Relaxed structures: HfTiPtS6

One point defect at a time was put into HfTiPtS6: S-on-Pt antisite; Hf-on-Pt antisite; Pt interstitial. The perfect cell has 36 atoms. Its lattice was held, and the atoms relaxed.

HfTiPtS6 (P3m1), relaxed in HSE06+D3 (VASP):
{"group": "P3m1", "cell": {"a": 3.515, "c": 17.175}, "sites": [["Hf", "1a", 0, 0, 0.338], ["Pt", "1a", 0, 0, 0.67], ["S", "1b", "1/3", "2/3", 0.252], ["S", "1b", "1/3", "2/3", 0.5989], ["S", "1b", "1/3", "2/3", 0.9135], ["S", "1c", "2/3", "1/3", 0.0707], ["S", "1c", "2/3", "1/3", 0.424], ["S", "1c", "2/3", "1/3", 0.7409], ["Ti", "1a", 0, 0, 0.9921]]}

HfTiPtS6 (P3m1), relaxed in rVV10 (our DFT code):
{"group": "P3m1", "cell": {"a": 3.582, "c": 16.756}, "sites": [["Hf", "1a", 0, 0, 0.6634], ["Pt", "1a", 0, 0, 0.3292], ["S", "1b", "1/3", "2/3", 0.0888], ["S", "1b", "1/3", "2/3", 0.4048], ["S", "1b", "1/3", "2/3", 0.7525], ["S", "1c", "2/3", "1/3", 0.2538], ["S", "1c", "2/3", "1/3", 0.5742], ["S", "1c", "2/3", "1/3", 0.9259], ["Ti", "1a", 0, 0, 0.0073]]}

A neutral S-on-Pt antisite in HfTiPtS6 (P3m1), 36-atom cell, relaxed in HSE06+D3 (VASP):
{"group": "P3m1", "cell": {"a": 7.03, "c": 17.175}, "sites": [["Hf", "1a", 0, 0, 0.663], ["Hf", "3d", 0.0001, 0.5001, 0.6631], ["Pt", "3d", 0.0002, 0.5001, 0.3302], ["S", "1a", 0, 0, 0.3305], ["S", "1b", "1/3", "2/3", 0.2594], ["S", "1b", "1/3", "2/3", 0.5773], ["S", "1b", "1/3", "2/3", 0.9283], ["S", "1c", "2/3", "1/3", 0.0851], ["S", "1c", "2/3", "1/3", 0.4009], ["S", "1c", "2/3", "1/3", 0.7492], ["S", "3d", 0.1665, 0.3331, 0.7491], ["S", "3d", 0.1667, 0.3334, 0.0852], ["S", "3d", 0.1702, 0.3404, 0.404], ["S", "3d", 0.3333, 0.1666, 0.928], ["S", "3d", 0.3334, 0.1667, 0.577], ["S", "3d", 0.3366, 0.1683, 0.2568], ["Ti", "1a", 0, 0, 0.007], ["Ti", "3d", 0.5003, 0.0005, 0.0064]]}

A neutral S-on-Pt antisite in HfTiPtS6 (P3m1), 36-atom cell, relaxed in rVV10 (our DFT code):
{"group": "P3m1", "cell": {"a": 7.164, "c": 16.756}, "sites": [["Hf", "1a", 0, 0, 0.664], ["Hf", "3d", 0.0001, 0.5, 0.6643], ["Pt", "3d", 0.5, 0.0001, 0.3291], ["S", "1a", 0, 0, 0.329], ["S", "1b", "1/3", "2/3", 0.2537], ["S", "1b", "1/3", "2/3", 0.5751], ["S", "1b", "1/3", "2/3", 0.925], ["S", "1c", "2/3", "1/3", 0.0883], ["S", "1c", "2/3", "1/3", 0.4047], ["S", "1c", "2/3", "1/3", 0.7532], ["S", "3d", 0.1663, 0.3326, 0.0884], ["S", "3d", 0.1665, 0.3331, 0.7531], ["S", "3d", 0.1699, 0.3397, 0.4074], ["S", "3d", 0.3335, 0.1668, 0.5748], ["S", "3d", 0.3344, 0.1672, 0.9256], ["S", "3d", 0.3412, 0.1706, 0.2508], ["Ti", "1a", 0, 0, 0.9992], ["Ti", "3d", 0.0051, 0.5025, 0.0091]]}

A neutral S-on-Pt antisite in HfTiPtS6 (P3m1), 36-atom cell, relaxed in r2SCAN+D3(BJ) (our DFT code):
{"group": "P3m1", "cell": {"a": 7.063, "c": 16.787}, "sites": [["Hf", "1b", "1/3", "2/3", 0.6642], ["Hf", "3d", 0.3334, 0.1667, 0.6644], ["Pt", "3d", 0.3332, 0.1666, 0.3288], ["S", "1a", 0, 0, 0.0875], ["S", "1a", 0, 0, 0.4025], ["S", "1a", 0, 0, 0.7523], ["S", "1b", "1/3", "2/3", 0.3287], ["S", "1c", "2/3", "1/3", 0.2553], ["S", "1c", "2/3", "1/3", 0.5763], ["S", "1c", "2/3", "1/3", 0.926], ["S", "3d", 0.0002, 0.5001, 0.7522], ["S", "3d", 0.0003, 0.5001, 0.0876], ["S", "3d", 0.1629, 0.3258, 0.2524], ["S", "3d", 0.1666, 0.3332, 0.5761], ["S", "3d", 0.1666, 0.3333, 0.9265], ["S", "3d", 0.5029, 0.0057, 0.4052], ["Ti", "1b", "1/3", "2/3", 0.0051], ["Ti", "3d", 0.3344, 0.1672, 0.0074]]}

A neutral Hf-on-Pt antisite in HfTiPtS6 (P3m1), 36-atom cell, relaxed in HSE06+D3 (VASP):
36
Lattice="7.0301 0 0 -3.515 6.0882 0 0 0 17.1749" pbc="T T T"
Ti 0.043 0.006 0.097
Ti 3.517 0.01 0.079
Ti 5.248 3.012 0.073
Ti 1.738 3.086 0.08
S -0.004 2.041 1.437
S 3.524 2.035 1.405
S -1.757 5.08 1.436
S 1.75 5.074 1.439
S 1.842 1.085 4.252
S 3.445 3.954 4.341
S 5.155 1.064 4.406
S -0.061 4.06 4.465
Hf 0.155 0.008 5.681
Pt 3.46 0.002 5.679
Pt 1.694 3.035 5.667
Pt 5.21 3.057 5.692
S 3.454 2.032 6.894
S -0.069 2.142 7.024
S 1.64 5.029 6.951
S -1.674 5.008 7.105
S 1.76 1.019 9.96
S 5.267 1.016 9.956
S 0.004 4.059 9.984
S 3.512 4.054 9.958
Hf 7.029 0 11.428
Hf -1.756 3.045 11.441
Hf 1.756 3.045 11.448
Hf -0.001 6.087 11.444
S -0.002 2.023 12.914
S 3.516 2.03 12.919
S -1.765 5.077 12.912
S 1.763 5.078 12.915
S 1.748 1.013 15.914
S 5.276 1.021 15.91
S 0.009 4.066 15.904
S 3.514 4.073 15.912

A neutral Hf-on-Pt antisite in HfTiPtS6 (P3m1), 36-atom cell, relaxed in rVV10 (our DFT code):
36
Lattice="7.1636 0 0 -3.5818 6.2038 0 0 0 16.7555" pbc="T T T"
Ti 5.333 2.95 0.033
Ti 0.156 0.012 0.066
Ti 3.56 0.025 0.14
Ti 1.707 3.253 0.078
S -0.012 2.077 1.444
S 3.616 2.068 1.412
S -1.793 5.208 1.468
S 1.758 5.159 1.477
S 1.858 1.104 4.067
S 5.271 1.08 4.232
S 3.502 4.053 4.156
S -0.067 4.142 4.274
Hf 0.179 0.001 5.541
Pt 3.523 0.008 5.532
Pt 1.721 3.097 5.522
Pt 5.302 3.123 5.543
S 3.515 2.077 6.792
S 1.688 5.141 6.839
S -0.079 2.165 6.907
S -1.718 5.115 7.006
S 1.796 1.037 9.669
S 5.364 1.032 9.662
S 0.009 4.132 9.709
S 3.578 4.125 9.665
Hf 3.581 6.201 11.148
Hf -1.788 3.1 11.166
Hf 1.79 3.099 11.181
Hf 0 6.198 11.174
S -0.003 2.053 12.653
S 3.586 2.065 12.663
S -1.802 5.17 12.651
S 1.801 5.173 12.655
S 1.79 1.009 15.466
S 5.365 1.028 15.457
S 3.576 4.149 15.497
S 0.02 4.151 15.46

A neutral Hf-on-Pt antisite in HfTiPtS6 (P3m1), 36-atom cell, relaxed in r2SCAN+D3(BJ) (our DFT code):
36
Lattice="7.0627 0 0 -3.5313 6.1165 0 0 0 16.7868" pbc="T T T"
Ti 0.091 0.012 0.087
Ti 3.522 0.008 0.085
Ti 5.259 2.979 0.061
Ti 1.728 3.15 0.086
S -0.009 2.049 1.437
S 3.546 2.043 1.396
S -1.767 5.114 1.443
S 1.745 5.093 1.451
S 1.846 1.089 4.102
S 3.459 3.981 4.19
S 5.188 1.067 4.258
S -0.062 4.08 4.309
Hf 0.164 0.005 5.546
Pt 3.477 0.004 5.538
Pt 1.701 3.049 5.527
Pt 5.232 3.074 5.549
S 3.469 2.043 6.769
S 1.656 5.057 6.822
S -0.072 2.145 6.892
S -1.682 5.034 6.979
S 1.769 1.024 9.711
S 5.289 1.02 9.705
S 0.005 4.077 9.746
S 3.527 4.071 9.708
Hf 7.061 0 11.177
Hf -1.764 3.059 11.193
Hf 1.764 3.058 11.205
Hf -0.001 6.114 11.199
S -0.003 2.029 12.666
S 3.534 2.038 12.675
S -1.775 5.1 12.664
S 1.773 5.102 12.668
S 1.754 1.008 15.518
S 5.296 1.023 15.513
S 0.017 4.088 15.507
S 3.526 4.093 15.526

A neutral Pt interstitial in HfTiPtS6 (P3m1), 36-atom cell, relaxed in HSE06+D3 (VASP):
{"group": "P3m1", "cell": {"a": 7.03, "c": 17.175}, "sites": [["Hf", "1c", "2/3", "1/3", 0.6644], ["Hf", "3d", 0.1655, 0.3309, 0.663], ["Pt", "1b", "1/3", "2/3", 0.889], ["Pt", "1c", "2/3", "1/3", 0.3333], ["Pt", "3d", 0.1667, 0.3334, 0.3336], ["S", "1a", 0, 0, 0.2627], ["S", "1a", 0, 0, 0.5768], ["S", "1a", 0, 0, 0.9312], ["S", "1b", "1/3", "2/3", 0.0895], ["S", "1b", "1/3", "2/3", 0.4046], ["S", "1b", "1/3", "2/3", 0.7496], ["S", "3d", 0.0002, 0.5001, 0.578], ["S", "3d", 0.0004, 0.5002, 0.2625], ["S", "3d", 0.3242, 0.1621, 0.0926], ["S", "3d", 0.3322, 0.1661, 0.7498], ["S", "3d", 0.3336, 0.1668, 0.4045], ["S", "3d", 0.513, 0.0259, 0.9347], ["Ti", "1c", "2/3", "1/3", 0.0313], ["Ti", "3d", 0.1714, 0.3429, 0.0063]]}

A neutral Pt interstitial in HfTiPtS6 (P3m1), 36-atom cell, relaxed in rVV10 (our DFT code):
{"group": "P3m1", "cell": {"a": 7.164, "c": 16.756}, "sites": [["Hf", "1c", "2/3", "1/3", 0.6629], ["Hf", "3d", 0.1649, 0.3298, 0.6594], ["Pt", "1b", "1/3", "2/3", 0.8891], ["Pt", "1c", "2/3", "1/3", 0.3328], ["Pt", "3d", 0.1668, 0.3336, 0.3333], ["S", "1a", 0, 0, 0.2582], ["S", "1a", 0, 0, 0.5698], ["S", "1a", 0, 0, 0.932], ["S", "1b", "1/3", "2/3", 0.0958], ["S", "1b", "1/3", "2/3", 0.4087], ["S", "1b", "1/3", "2/3", 0.7467], ["S", "3d", 0.0009, 0.5004, 0.258], ["S", "3d", 0.3251, 0.1626, 0.099], ["S", "3d", 0.3308, 0.1654, 0.7505], ["S", "3d", 0.3339, 0.1669, 0.4082], ["S", "3d", 0.5007, 0.0015, 0.5723], ["S", "3d", 0.5138, 0.0275, 0.9345], ["Ti", "1c", "2/3", "1/3", 0.0361], ["Ti", "3d", 0.1711, 0.3423, 0.01]]}

A neutral Pt interstitial in HfTiPtS6 (P3m1), 36-atom cell, relaxed in r2SCAN+D3(BJ) (our DFT code):
{"group": "P3m1", "cell": {"a": 7.063, "c": 16.787}, "sites": [["Hf", "1c", "2/3", "1/3", 0.6637], ["Hf", "3d", 0.1652, 0.3304, 0.6613], ["Pt", "1b", "1/3", "2/3", 0.8895], ["Pt", "1c", "2/3", "1/3", 0.3326], ["Pt", "3d", 0.1668, 0.3335, 0.3329], ["S", "1a", 0, 0, 0.2597], ["S", "1a", 0, 0, 0.5729], ["S", "1a", 0, 0, 0.9314], ["S", "1b", "1/3", "2/3", 0.0937], ["S", "1b", "1/3", "2/3", 0.4065], ["S", "1b", "1/3", "2/3", 0.7488], ["S", "3d", 0.0006, 0.5003, 0.2594], ["S", "3d", 0.325, 0.1625, 0.0965], ["S", "3d", 0.3315, 0.1657, 0.7508], ["S", "3d", 0.3337, 0.1669, 0.4062], ["S", "3d", 0.5003, 0.0007, 0.5748], ["S", "3d", 0.5129, 0.0257, 0.934], ["Ti", "1c", "2/3", "1/3", 0.0324], ["Ti", "3d", 0.1706, 0.3412, 0.0092]]}
